Relaxed structures: MgCd5Te6

In MgCd5Te6, every Te atom was replaced by S or Se. Each began in the structure of MgCd5Te6, and the atoms and the lattice relaxed within its symmetry.

MgCd5S6 (P3m1), relaxed in r2SCAN:
{"group": "P3m1", "cell": {"a": 4.141, "c": 20.164}, "sites": [["Cd", "1a", 0, 0, 0.4979], ["Cd", "1a", 0, 0, 0.8351], ["Cd", "1c", "2/3", "1/3", 0.0041], ["Cd", "1c", "2/3", "1/3", 0.3293], ["Cd", "1c", "2/3", "1/3", 0.6665], ["Mg", "1a", 0, 0, 0.1652], ["S", "1a", 0, 0, 0.2869], ["S", "1a", 0, 0, 0.6243], ["S", "1a", 0, 0, 0.9616], ["S", "1c", "2/3", "1/3", 0.1306], ["S", "1c", "2/3", "1/3", 0.4557], ["S", "1c", "2/3", "1/3", 0.7929]]}

MgCd5Se6 (P3m1), relaxed in r2SCAN:
{"group": "P3m1", "cell": {"a": 4.321, "c": 21.111}, "sites": [["Cd", "1a", 0, 0, 0.4983], ["Cd", "1a", 0, 0, 0.8349], ["Cd", "1c", "2/3", "1/3", 0.0036], ["Cd", "1c", "2/3", "1/3", 0.3301], ["Cd", "1c", "2/3", "1/3", 0.6666], ["Mg", "1a", 0, 0, 0.1652], ["Se", "1a", 0, 0, 0.2875], ["Se", "1a", 0, 0, 0.6243], ["Se", "1a", 0, 0, 0.961], ["Se", "1c", "2/3", "1/3", 0.1296], ["Se", "1c", "2/3", "1/3", 0.4561], ["Se", "1c", "2/3", "1/3", 0.7927]]}
